Relaxed structures: Ga5Al3N8

A uniaxial stress strained Ga5Al3N8 along [001]. Positive strain is tensile. Indices refer to the conventional cell of the ordered crystal (Cm). On the hexagonal axes of the simpler crystal in which Al and Ga aren't told apart, [001] is of the type <10-10>. The atoms and the rest of the lattice relaxed, so that the only stress is the imposed one.

Ga5Al3N8 (Cm), relaxed in PBEsol (VASP):
{"group": "Cm", "cell": {"a": 11.6, "b": 3.156, "c": 10.92, "beta": 118.06}, "sites": [["Al", "2a", 0.0002, 0, 0.8332], ["Al", "2a", 0.0034, 0, 0.3358], ["Al", "2a", 0.2502, 0.5, 0.542], ["Ga", "2a", 0.0003, 0.5, 0.0837], ["Ga", "2a", 0.2492, 0.5, 0.0419], ["Ga", "2a", 0.2509, 0, 0.7901], ["Ga", "2a", 0.2519, 0, 0.2934], ["Ga", "2a", 0.4995, 0, 0.583], ["N", "2a", 0.0581, 0.5, 0.9426], ["N", "2a", 0.0606, 0, 0.6997], ["N", "2a", 0.0616, 0, 0.2003], ["N", "2a", 0.0633, 0.5, 0.4458], ["N", "2a", 0.3084, 0, 0.4916], ["N", "2a", 0.3108, 0, 0.9882], ["N", "2a", 0.3143, 0.5, 0.7364], ["N", "2a", 0.3172, 0.5, 0.2424]]}

Ga5Al3N8 (Cm), -1.5% uniaxial strain along [001], relaxed in PBEsol (VASP):
{"group": "Cm", "cell": {"a": 11.585, "b": 3.172, "c": 10.756, "beta": 117.65}, "sites": [["Al", "2a", 0.0033, 0, 0.336], ["Al", "2a", 0.2499, 0.5, 0.5416], ["Al", "2a", 0.4999, 0.5, 0.8333], ["Ga", "2a", 0.2488, 0.5, 0.0414], ["Ga", "2a", 0.2506, 0, 0.7895], ["Ga", "2a", 0.2516, 0, 0.2929], ["Ga", "2a", 0.4991, 0, 0.5831], ["Ga", "2a", 0.4998, 0, 0.0838], ["N", "2a", 0.0584, 0.5, 0.9417], ["N", "2a", 0.061, 0, 0.6989], ["N", "2a", 0.062, 0, 0.1994], ["N", "2a", 0.0637, 0.5, 0.445], ["N", "2a", 0.3086, 0, 0.4928], ["N", "2a", 0.311, 0, 0.9893], ["N", "2a", 0.3147, 0.5, 0.7376], ["N", "2a", 0.3177, 0.5, 0.2437]]}

Ga5Al3N8 (Cm), -0.75% uniaxial strain along [001], relaxed in PBEsol (VASP):
{"group": "Cm", "cell": {"a": 11.593, "b": 3.164, "c": 10.838, "beta": 117.86}, "sites": [["Al", "2a", 0.0001, 0, 0.8333], ["Al", "2a", 0.0033, 0, 0.3359], ["Al", "2a", 0.25, 0.5, 0.5418], ["Ga", "2a", 0.0001, 0.5, 0.0837], ["Ga", "2a", 0.249, 0.5, 0.0416], ["Ga", "2a", 0.2508, 0, 0.7898], ["Ga", "2a", 0.2518, 0, 0.2932], ["Ga", "2a", 0.4993, 0, 0.583], ["N", "2a", 0.0582, 0.5, 0.9422], ["N", "2a", 0.0608, 0, 0.6993], ["N", "2a", 0.0618, 0, 0.1999], ["N", "2a", 0.0635, 0.5, 0.4454], ["N", "2a", 0.3085, 0, 0.4922], ["N", "2a", 0.3109, 0, 0.9888], ["N", "2a", 0.3145, 0.5, 0.737], ["N", "2a", 0.3174, 0.5, 0.243]]}

Ga5Al3N8 (Cm), +0.75% uniaxial strain along [001], relaxed in PBEsol (VASP):
{"group": "Cm", "cell": {"a": 11.608, "b": 3.149, "c": 11.002, "beta": 118.27}, "sites": [["Al", "2a", 0.0003, 0, 0.8331], ["Al", "2a", 0.0035, 0, 0.3358], ["Al", "2a", 0.2503, 0.5, 0.5421], ["Ga", "2a", 0.0005, 0.5, 0.0837], ["Ga", "2a", 0.2494, 0.5, 0.0421], ["Ga", "2a", 0.2511, 0, 0.7903], ["Ga", "2a", 0.2521, 0, 0.2937], ["Ga", "2a", 0.4997, 0, 0.583], ["N", "2a", 0.0579, 0.5, 0.943], ["N", "2a", 0.0605, 0, 0.7001], ["N", "2a", 0.0614, 0, 0.2007], ["N", "2a", 0.0632, 0.5, 0.4462], ["N", "2a", 0.3083, 0, 0.491], ["N", "2a", 0.3107, 0, 0.9876], ["N", "2a", 0.314, 0.5, 0.7358], ["N", "2a", 0.317, 0.5, 0.2418]]}

Ga5Al3N8 (Cm), +1.5% uniaxial strain along [001], relaxed in PBEsol (VASP):
{"group": "Cm", "cell": {"a": 11.615, "b": 3.142, "c": 11.084, "beta": 118.48}, "sites": [["Al", "2a", 0.0004, 0, 0.8331], ["Al", "2a", 0.0036, 0, 0.3357], ["Al", "2a", 0.2505, 0.5, 0.5423], ["Ga", "2a", 0.0008, 0.5, 0.0836], ["Ga", "2a", 0.2497, 0.5, 0.0423], ["Ga", "2a", 0.2513, 0, 0.7906], ["Ga", "2a", 0.2522, 0, 0.2939], ["Ga", "2a", 0.5, 0, 0.5829], ["N", "2a", 0.0578, 0.5, 0.9434], ["N", "2a", 0.0603, 0, 0.7004], ["N", "2a", 0.0612, 0, 0.201], ["N", "2a", 0.063, 0.5, 0.4466], ["N", "2a", 0.3081, 0, 0.4905], ["N", "2a", 0.3105, 0, 0.9871], ["N", "2a", 0.3138, 0.5, 0.7353], ["N", "2a", 0.3168, 0.5, 0.2413]]}

Ga5Al3N8 (Cm), +1.5% uniaxial strain along [001], other dimensions held, relaxed in PBEsol (VASP):
{"group": "Cm", "cell": {"a": 11.639, "b": 3.156, "c": 11.084, "beta": 118.42}, "sites": [["Al", "2a", 0.0004, 0, 0.8332], ["Al", "2a", 0.0036, 0, 0.3357], ["Al", "2a", 0.2505, 0.5, 0.5422], ["Ga", "2a", 0.0007, 0.5, 0.0837], ["Ga", "2a", 0.2496, 0.5, 0.0422], ["Ga", "2a", 0.2512, 0, 0.7905], ["Ga", "2a", 0.2522, 0, 0.2938], ["Ga", "2a", 0.4999, 0, 0.583], ["N", "2a", 0.0578, 0.5, 0.9432], ["N", "2a", 0.0603, 0, 0.7002], ["N", "2a", 0.0613, 0, 0.2009], ["N", "2a", 0.063, 0.5, 0.4463], ["N", "2a", 0.3082, 0, 0.4907], ["N", "2a", 0.3106, 0, 0.9874], ["N", "2a", 0.3139, 0.5, 0.7355], ["N", "2a", 0.3168, 0.5, 0.2415]]}
